Relaxed structures: NbPd3

In NbPd3, one Pd atom in 27 (site 2 of 2) was replaced by Mg, Al or Ti. All runs used one cell of 36 atoms, in which the atoms and the lattice relaxed.

Mg substituting for Pd (site 2 of 2) in NbPd3 (I4/mmm), 1 in 27, relaxed in r2SCAN:
{"group": "I-4m2", "cell": {"a": 11.665, "c": 8.119}, "sites": [["Mg", "2c", 0, 0.5, 0.25], ["Nb", "2a", 0, 0, 0], ["Nb", "8g", 0.1663, 0.1663, 0.5], ["Nb", "8i", 0, 0.326, 0.9895], ["Pd", "2b", 0, 0, 0.5], ["Pd", "2d", 0, 0.5, 0.75], ["Pd", "8g", 0.1669, 0.1669, 0], ["Pd", "8h", 0.1642, 0.3358, 0.25], ["Pd", "8h", 0.1678, 0.3322, 0.75], ["Pd", "8i", 0, 0.1661, 0.7486], ["Pd", "8i", 0, 0.1676, 0.2512], ["Pd", "8i", 0, 0.3386, 0.5002]]}

Mg substituting for Pd (site 2 of 2) in NbPd3 (I4/mmm), 1 in 27, relaxed in PBEsol:
{"group": "I-4m2", "cell": {"a": 11.599, "c": 8.053}, "sites": [["Mg", "2b", 0, 0, 0.5], ["Nb", "2c", 0, 0.5, 0.25], ["Nb", "8h", 0.1664, 0.3336, 0.75], ["Nb", "8i", 0, 0.1737, 0.2398], ["Pd", "2a", 0, 0, 0], ["Pd", "2d", 0, 0.5, 0.75], ["Pd", "8g", 0.1645, 0.1645, 0.5], ["Pd", "8g", 0.1677, 0.1677, 0], ["Pd", "8h", 0.1669, 0.3331, 0.25], ["Pd", "8i", 0, 0.162, 0.7506], ["Pd", "8i", 0, 0.3323, 0.5011], ["Pd", "8i", 0, 0.334, 0.9988]]}

Mg substituting for Pd (site 2 of 2) in NbPd3 (I4/mmm), 1 in 27, relaxed in HSE06:
{"group": "I-4m2", "cell": {"a": 11.624, "c": 8.103}, "sites": [["Mg", "2b", 0, 0, 0.5], ["Nb", "2c", 0, 0.5, 0.25], ["Nb", "8h", 0.1661, 0.3339, 0.75], ["Nb", "8i", 0, 0.1746, 0.2385], ["Pd", "2a", 0, 0, 0], ["Pd", "2d", 0, 0.5, 0.75], ["Pd", "8g", 0.1639, 0.1639, 0.5], ["Pd", "8g", 0.1679, 0.1679, 0], ["Pd", "8h", 0.1671, 0.3329, 0.25], ["Pd", "8i", 0, 0.1608, 0.7505], ["Pd", "8i", 0, 0.3324, 0.5013], ["Pd", "8i", 0, 0.3339, 0.9987]]}

Al substituting for Pd (site 2 of 2) in NbPd3 (I4/mmm), 1 in 27, relaxed in r2SCAN:
{"group": "I-4m2", "cell": {"a": 11.641, "c": 8.122}, "sites": [["Al", "2b", 0, 0, 0.5], ["Nb", "2c", 0, 0.5, 0.25], ["Nb", "8h", 0.1663, 0.3337, 0.75], ["Nb", "8i", 0, 0.1735, 0.2404], ["Pd", "2a", 0, 0, 0], ["Pd", "2d", 0, 0.5, 0.75], ["Pd", "8g", 0.162, 0.162, 0.5], ["Pd", "8g", 0.1684, 0.1684, 0], ["Pd", "8h", 0.1671, 0.3329, 0.25], ["Pd", "8i", 0, 0.1597, 0.7478], ["Pd", "8i", 0, 0.333, 0.9979], ["Pd", "8i", 0, 0.3333, 0.5012]]}

Al substituting for Pd (site 2 of 2) in NbPd3 (I4/mmm), 1 in 27, relaxed in PBEsol:
{"group": "I-4m2", "cell": {"a": 11.576, "c": 8.055}, "sites": [["Al", "2c", 0, 0.5, 0.25], ["Nb", "2a", 0, 0, 0], ["Nb", "8g", 0.1663, 0.1663, 0.5], ["Nb", "8i", 0, 0.3266, 0.9906], ["Pd", "2b", 0, 0, 0.5], ["Pd", "2d", 0, 0.5, 0.75], ["Pd", "8g", 0.1671, 0.1671, 0], ["Pd", "8h", 0.1623, 0.3377, 0.25], ["Pd", "8h", 0.1683, 0.3317, 0.75], ["Pd", "8i", 0, 0.1669, 0.2511], ["Pd", "8i", 0, 0.1669, 0.7481], ["Pd", "8i", 0, 0.3397, 0.4983]]}

Al substituting for Pd (site 2 of 2) in NbPd3 (I4/mmm), 1 in 27, relaxed in HSE06:
{"group": "I-4m2", "cell": {"a": 11.6, "c": 8.106}, "sites": [["Al", "2b", 0, 0, 0.5], ["Nb", "2c", 0, 0.5, 0.25], ["Nb", "8h", 0.1661, 0.3339, 0.75], ["Nb", "8i", 0, 0.1742, 0.2392], ["Pd", "2a", 0, 0, 0], ["Pd", "2d", 0, 0.5, 0.75], ["Pd", "8g", 0.1617, 0.1617, 0.5], ["Pd", "8g", 0.1685, 0.1685, 0], ["Pd", "8h", 0.1673, 0.3327, 0.25], ["Pd", "8i", 0, 0.1589, 0.748], ["Pd", "8i", 0, 0.3331, 0.9979], ["Pd", "8i", 0, 0.3332, 0.5015]]}

Ti substituting for Pd (site 2 of 2) in NbPd3 (I4/mmm), 1 in 27, relaxed in r2SCAN:
{"group": "I-4m2", "cell": {"a": 11.708, "c": 8.063}, "sites": [["Nb", "2c", 0, 0.5, 0.25], ["Nb", "8h", 0.1667, 0.3333, 0.75], ["Nb", "8i", 0, 0.1735, 0.2412], ["Pd", "2a", 0, 0, 0], ["Pd", "2d", 0, 0.5, 0.75], ["Pd", "8g", 0.1646, 0.1646, 0.5], ["Pd", "8g", 0.1674, 0.1674, 0], ["Pd", "8h", 0.1666, 0.3334, 0.25], ["Pd", "8i", 0, 0.161, 0.7448], ["Pd", "8i", 0, 0.3328, 0.9976], ["Pd", "8i", 0, 0.3338, 0.4998], ["Ti", "2b", 0, 0, 0.5]]}

Ti substituting for Pd (site 2 of 2) in NbPd3 (I4/mmm), 1 in 27, relaxed in PBEsol:
{"group": "I-4m2", "cell": {"a": 11.637, "c": 7.999}, "sites": [["Nb", "2c", 0, 0.5, 0.25], ["Nb", "8h", 0.1666, 0.3334, 0.75], ["Nb", "8i", 0, 0.1731, 0.2417], ["Pd", "2a", 0, 0, 0], ["Pd", "2d", 0, 0.5, 0.75], ["Pd", "8g", 0.1648, 0.1648, 0.5], ["Pd", "8g", 0.1673, 0.1673, 0], ["Pd", "8h", 0.1667, 0.3333, 0.25], ["Pd", "8i", 0, 0.1612, 0.7452], ["Pd", "8i", 0, 0.3329, 0.9978], ["Pd", "8i", 0, 0.3336, 0.4999], ["Ti", "2b", 0, 0, 0.5]]}

Ti substituting for Pd (site 2 of 2) in NbPd3 (I4/mmm), 1 in 27, relaxed in r2SCAN+D3(BJ):
{"group": "I-4m2", "cell": {"a": 11.645, "c": 8.017}, "sites": [["Nb", "2a", 0, 0, 0], ["Nb", "8g", 0.1666, 0.1666, 0.5], ["Nb", "8i", 0, 0.3268, 0.9916], ["Pd", "2b", 0, 0, 0.5], ["Pd", "2d", 0, 0.5, 0.75], ["Pd", "8g", 0.1666, 0.1666, 0], ["Pd", "8h", 0.1646, 0.3354, 0.25], ["Pd", "8h", 0.1673, 0.3327, 0.75], ["Pd", "8i", 0, 0.1662, 0.2498], ["Pd", "8i", 0, 0.1672, 0.7477], ["Pd", "8i", 0, 0.3389, 0.4952], ["Ti", "2c", 0, 0.5, 0.25]]}

Ti substituting for Pd (site 2 of 2) in NbPd3 (I4/mmm), 1 in 27, relaxed in HSE06:
{"group": "I-4m2", "cell": {"a": 11.667, "c": 8.049}, "sites": [["Nb", "2a", 0, 0, 0], ["Nb", "8g", 0.1667, 0.1667, 0.5], ["Nb", "8i", 0, 0.3247, 0.9894], ["Pd", "2b", 0, 0, 0.5], ["Pd", "2d", 0, 0.5, 0.75], ["Pd", "8g", 0.1665, 0.1665, 0], ["Pd", "8h", 0.1639, 0.3361, 0.25], ["Pd", "8h", 0.1677, 0.3323, 0.75], ["Pd", "8i", 0, 0.1657, 0.2496], ["Pd", "8i", 0, 0.1674, 0.7477], ["Pd", "8i", 0, 0.3401, 0.4945], ["Ti", "2c", 0, 0.5, 0.25]]}
